Relaxed structures: HgZnS2

Biaxial strain was applied to HgZnS2 in the (0001) plane. Positive strain is tensile. Indices refer to the conventional cell of the ordered crystal (P3m1). The atoms and the rest of the lattice relaxed, so that the only stress is the imposed one.

HgZnS2 (P3m1), relaxed in LDA (VASP):
{"group": "P3m1", "cell": {"a": 3.911, "c": 26.074}, "sites": [["Hg", "1a", 0, 0, 0.9947], ["Hg", "1b", "1/3", "2/3", 0.1306], ["Hg", "1b", "1/3", "2/3", 0.3808], ["Hg", "1c", "2/3", "1/3", 0.6302], ["S", "1a", 0, 0, 0.0894], ["S", "1a", 0, 0, 0.5895], ["S", "1b", "1/3", "2/3", 0.2261], ["S", "1b", "1/3", "2/3", 0.4762], ["S", "1b", "1/3", "2/3", 0.8404], ["S", "1c", "2/3", "1/3", 0.3399], ["S", "1c", "2/3", "1/3", 0.7256], ["S", "1c", "2/3", "1/3", 0.9541], ["Zn", "1a", 0, 0, 0.502], ["Zn", "1b", "1/3", "2/3", 0.7521], ["Zn", "1c", "2/3", "1/3", 0.2521], ["Zn", "1c", "2/3", "1/3", 0.8667]]}

HgZnS2 (P3m1), -1.6% biaxial strain in the (0001) plane, relaxed in LDA (VASP):
{"group": "P3m1", "cell": {"a": 3.848, "c": 26.412}, "sites": [["Hg", "1a", 0, 0, 0.9957], ["Hg", "1b", "1/3", "2/3", 0.1318], ["Hg", "1b", "1/3", "2/3", 0.382], ["Hg", "1c", "2/3", "1/3", 0.6314], ["S", "1a", 0, 0, 0.0886], ["S", "1a", 0, 0, 0.5887], ["S", "1b", "1/3", "2/3", 0.2255], ["S", "1b", "1/3", "2/3", 0.4755], ["S", "1b", "1/3", "2/3", 0.8395], ["S", "1c", "2/3", "1/3", 0.339], ["S", "1c", "2/3", "1/3", 0.725], ["S", "1c", "2/3", "1/3", 0.953], ["Zn", "1a", 0, 0, 0.5025], ["Zn", "1b", "1/3", "2/3", 0.7526], ["Zn", "1c", "2/3", "1/3", 0.2526], ["Zn", "1c", "2/3", "1/3", 0.867]]}

HgZnS2 (P3m1), -0.8% biaxial strain in the (0001) plane, relaxed in LDA (VASP):
{"group": "P3m1", "cell": {"a": 3.88, "c": 26.243}, "sites": [["Hg", "1a", 0, 0, 0.9952], ["Hg", "1b", "1/3", "2/3", 0.1312], ["Hg", "1b", "1/3", "2/3", 0.3814], ["Hg", "1c", "2/3", "1/3", 0.6308], ["S", "1a", 0, 0, 0.089], ["S", "1a", 0, 0, 0.5891], ["S", "1b", "1/3", "2/3", 0.2258], ["S", "1b", "1/3", "2/3", 0.4758], ["S", "1b", "1/3", "2/3", 0.8399], ["S", "1c", "2/3", "1/3", 0.3394], ["S", "1c", "2/3", "1/3", 0.7253], ["S", "1c", "2/3", "1/3", 0.9536], ["Zn", "1a", 0, 0, 0.5022], ["Zn", "1b", "1/3", "2/3", 0.7524], ["Zn", "1c", "2/3", "1/3", 0.2523], ["Zn", "1c", "2/3", "1/3", 0.8669]]}

HgZnS2 (P3m1), +0.8% biaxial strain in the (0001) plane, relaxed in LDA (VASP):
{"group": "P3m1", "cell": {"a": 3.942, "c": 25.905}, "sites": [["Hg", "1a", 0, 0, 0.9941], ["Hg", "1b", "1/3", "2/3", 0.13], ["Hg", "1b", "1/3", "2/3", 0.3803], ["Hg", "1c", "2/3", "1/3", 0.6296], ["S", "1a", 0, 0, 0.0898], ["S", "1a", 0, 0, 0.5899], ["S", "1b", "1/3", "2/3", 0.2263], ["S", "1b", "1/3", "2/3", 0.4765], ["S", "1b", "1/3", "2/3", 0.8409], ["S", "1c", "2/3", "1/3", 0.3403], ["S", "1c", "2/3", "1/3", 0.7259], ["S", "1c", "2/3", "1/3", 0.9547], ["Zn", "1a", 0, 0, 0.5017], ["Zn", "1b", "1/3", "2/3", 0.7519], ["Zn", "1c", "2/3", "1/3", 0.2518], ["Zn", "1c", "2/3", "1/3", 0.8666]]}

HgZnS2 (P3m1), +1.6% biaxial strain in the (0001) plane, relaxed in LDA (VASP):
{"group": "P3m1", "cell": {"a": 3.974, "c": 25.738}, "sites": [["Hg", "1a", 0, 0, 0.9936], ["Hg", "1b", "1/3", "2/3", 0.1294], ["Hg", "1b", "1/3", "2/3", 0.3797], ["Hg", "1c", "2/3", "1/3", 0.629], ["S", "1a", 0, 0, 0.0902], ["S", "1a", 0, 0, 0.5904], ["S", "1b", "1/3", "2/3", 0.2266], ["S", "1b", "1/3", "2/3", 0.4768], ["S", "1b", "1/3", "2/3", 0.8414], ["S", "1c", "2/3", "1/3", 0.3408], ["S", "1c", "2/3", "1/3", 0.7262], ["S", "1c", "2/3", "1/3", 0.9553], ["Zn", "1a", 0, 0, 0.5014], ["Zn", "1b", "1/3", "2/3", 0.7517], ["Zn", "1c", "2/3", "1/3", 0.2515], ["Zn", "1c", "2/3", "1/3", 0.8665]]}

HgZnS2 (P3m1), +1.6% biaxial strain in the (0001) plane, other dimensions held, relaxed in LDA (VASP):
{"group": "P3m1", "cell": {"a": 3.974, "c": 26.074}, "sites": [["Hg", "1a", 0, 0, 0.994], ["Hg", "1b", "1/3", "2/3", 0.1297], ["Hg", "1b", "1/3", "2/3", 0.38], ["Hg", "1c", "2/3", "1/3", 0.6294], ["S", "1a", 0, 0, 0.0899], ["S", "1a", 0, 0, 0.5901], ["S", "1b", "1/3", "2/3", 0.2262], ["S", "1b", "1/3", "2/3", 0.4763], ["S", "1b", "1/3", "2/3", 0.8409], ["S", "1c", "2/3", "1/3", 0.3405], ["S", "1c", "2/3", "1/3", 0.7257], ["S", "1c", "2/3", "1/3", 0.955], ["Zn", "1a", 0, 0, 0.5018], ["Zn", "1b", "1/3", "2/3", 0.752], ["Zn", "1c", "2/3", "1/3", 0.2519], ["Zn", "1c", "2/3", "1/3", 0.8669]]}
